Relaxed structures: WNi3

Biaxial strain was applied to WNi3 in the (11-20) plane. Positive strain is tensile. The atoms and the rest of the lattice relaxed, so that the only stress is the imposed one.

WNi3 (P63/mmc), +1.2% biaxial strain in the (11-20) plane, relaxed in r2SCAN (VASP):
{"group": "Cmcm", "cell": {"a": 4.99, "b": 8.832, "c": 4.291}, "sites": [["Ni", "4c", 0, 0.1688, 0.25], ["Ni", "8g", 0.2491, 0.4167, 0.25], ["W", "4c", 0, 0.3332, 0.75]]}

WNi3 (P63/mmc), +1.2% biaxial strain in the (11-20) plane, relaxed in PBEsol (VASP):
{"group": "Cmcm", "cell": {"a": 4.978, "b": 8.809, "c": 4.271}, "sites": [["Ni", "4c", 0, 0.1689, 0.25], ["Ni", "8g", 0.2489, 0.4167, 0.25], ["W", "4c", 0, 0.3332, 0.75]]}

WNi3 (P63/mmc), +2.4% biaxial strain in the (11-20) plane, relaxed in r2SCAN (VASP):
{"group": "Cmcm", "cell": {"a": 4.949, "b": 8.936, "c": 4.342}, "sites": [["Ni", "4c", 0, 0.1698, 0.25], ["Ni", "8g", 0.2494, 0.417, 0.25], ["W", "4c", 0, 0.3331, 0.75]]}

WNi3 (P63/mmc), +2.4% biaxial strain in the (11-20) plane, relaxed in PBEsol (VASP):
{"group": "Cmcm", "cell": {"a": 4.938, "b": 8.914, "c": 4.322}, "sites": [["Ni", "4c", 0, 0.1701, 0.25], ["Ni", "8g", 0.2491, 0.4169, 0.25], ["W", "4c", 0, 0.3332, 0.75]]}

WNi3 (P63/mmc), +3.6% biaxial strain in the (11-20) plane, relaxed in r2SCAN (VASP):
{"group": "Cmcm", "cell": {"a": 4.914, "b": 9.041, "c": 4.393}, "sites": [["Ni", "4c", 0, 0.1707, 0.25], ["Ni", "8g", 0.2497, 0.4172, 0.25], ["W", "4c", 0, 0.3329, 0.75]]}

WNi3 (P63/mmc), +3.6% biaxial strain in the (11-20) plane, relaxed in PBEsol (VASP):
{"group": "Cmcm", "cell": {"a": 4.904, "b": 9.018, "c": 4.373}, "sites": [["Ni", "4c", 0, 0.1712, 0.25], ["Ni", "8g", 0.2493, 0.417, 0.25], ["W", "4c", 0, 0.3331, 0.75]]}

WNi3 (P63/mmc), +3.6% biaxial strain in the (11-20) plane, other dimensions held, relaxed in r2SCAN (VASP):
{"group": "Cmcm", "cell": {"a": 5.039, "b": 9.041, "c": 4.393}, "sites": [["Ni", "4c", 0, 0.1713, 0.25], ["Ni", "8g", 0.2476, 0.4161, 0.25], ["W", "4c", 0, 0.3334, 0.75]]}

WNi3 (P63/mmc), +3.6% biaxial strain in the (11-20) plane, other dimensions held, relaxed in PBEsol (VASP):
{"group": "Cmcm", "cell": {"a": 5.026, "b": 9.018, "c": 4.373}, "sites": [["Ni", "4c", 0, 0.1716, 0.25], ["Ni", "8g", 0.2473, 0.416, 0.25], ["W", "4c", 0, 0.3335, 0.75]]}
